Relaxed structures: Ti2Nb2VN5

Biaxial strain was applied to Ti2Nb2VN5 in the (100) plane. Positive strain is tensile. The atoms and the rest of the lattice relaxed, so that the only stress is the imposed one.

Ti2Nb2VN5 (I4mm), -2% biaxial strain in the (100) plane, relaxed in PBEsol (VASP):
{"group": "Imm2", "cell": {"a": 2.954, "b": 3.068, "c": 20.921}, "sites": [["N", "2b", 0, 0.5, 0.0978], ["N", "2b", 0, 0.5, 0.3026], ["N", "2b", 0, 0.5, 0.5002], ["N", "2b", 0, 0.5, 0.7022], ["N", "2b", 0, 0.5, 0.8969], ["Nb", "2b", 0, 0.5, 0.1995], ["Nb", "2b", 0, 0.5, 0.9953], ["Ti", "2b", 0, 0.5, 0.6021], ["Ti", "2b", 0, 0.5, 0.8033], ["V", "2b", 0, 0.5, 0.4]]}

Ti2Nb2VN5 (I4mm), -1% biaxial strain in the (100) plane, relaxed in PBEsol (VASP):
{"group": "Imm2", "cell": {"a": 2.984, "b": 3.04, "c": 21.135}, "sites": [["N", "2b", 0, 0.5, 0.0973], ["N", "2b", 0, 0.5, 0.3024], ["N", "2b", 0, 0.5, 0.5004], ["N", "2b", 0, 0.5, 0.7027], ["N", "2b", 0, 0.5, 0.8968], ["Nb", "2b", 0, 0.5, 0.199], ["Nb", "2b", 0, 0.5, 0.9946], ["Ti", "2b", 0, 0.5, 0.6026], ["Ti", "2b", 0, 0.5, 0.8039], ["V", "2b", 0, 0.5, 0.4002]]}

Ti2Nb2VN5 (I4mm), +1% biaxial strain in the (100) plane, relaxed in PBEsol (VASP):
{"group": "Imm2", "cell": {"a": 2.988, "b": 3.044, "c": 21.562}, "sites": [["N", "2b", 0, 0.5, 0.1032], ["N", "2b", 0, 0.5, 0.2965], ["N", "2b", 0, 0.5, 0.4995], ["N", "2b", 0, 0.5, 0.698], ["N", "2b", 0, 0.5, 0.9034], ["Nb", "2b", 0, 0.5, 0.0066], ["Nb", "2b", 0, 0.5, 0.802], ["Ti", "2b", 0, 0.5, 0.1948], ["Ti", "2b", 0, 0.5, 0.3964], ["V", "2b", 0, 0.5, 0.5995]]}

Ti2Nb2VN5 (I4mm), +2% biaxial strain in the (100) plane, relaxed in PBEsol (VASP):
{"group": "Imm2", "cell": {"a": 2.966, "b": 3.074, "c": 21.775}, "sites": [["N", "2b", 0, 0.5, 0.1032], ["N", "2b", 0, 0.5, 0.2963], ["N", "2b", 0, 0.5, 0.4995], ["N", "2b", 0, 0.5, 0.6981], ["N", "2b", 0, 0.5, 0.9036], ["Nb", "2b", 0, 0.5, 0.0072], ["Nb", "2b", 0, 0.5, 0.8024], ["Ti", "2b", 0, 0.5, 0.1942], ["Ti", "2b", 0, 0.5, 0.396], ["V", "2b", 0, 0.5, 0.5994]]}

Ti2Nb2VN5 (I4mm), +2% biaxial strain in the (100) plane, other dimensions held, relaxed in PBEsol (VASP):
{"group": "Imm2", "cell": {"a": 3.014, "b": 3.074, "c": 21.775}, "sites": [["N", "2a", 0, 0, 0.103], ["N", "2a", 0, 0, 0.2966], ["N", "2a", 0, 0, 0.4999], ["N", "2a", 0, 0, 0.698], ["N", "2a", 0, 0, 0.9034], ["Nb", "2a", 0, 0, 0.0069], ["Nb", "2a", 0, 0, 0.8022], ["Ti", "2a", 0, 0, 0.1942], ["Ti", "2a", 0, 0, 0.3963], ["V", "2a", 0, 0, 0.5996]]}
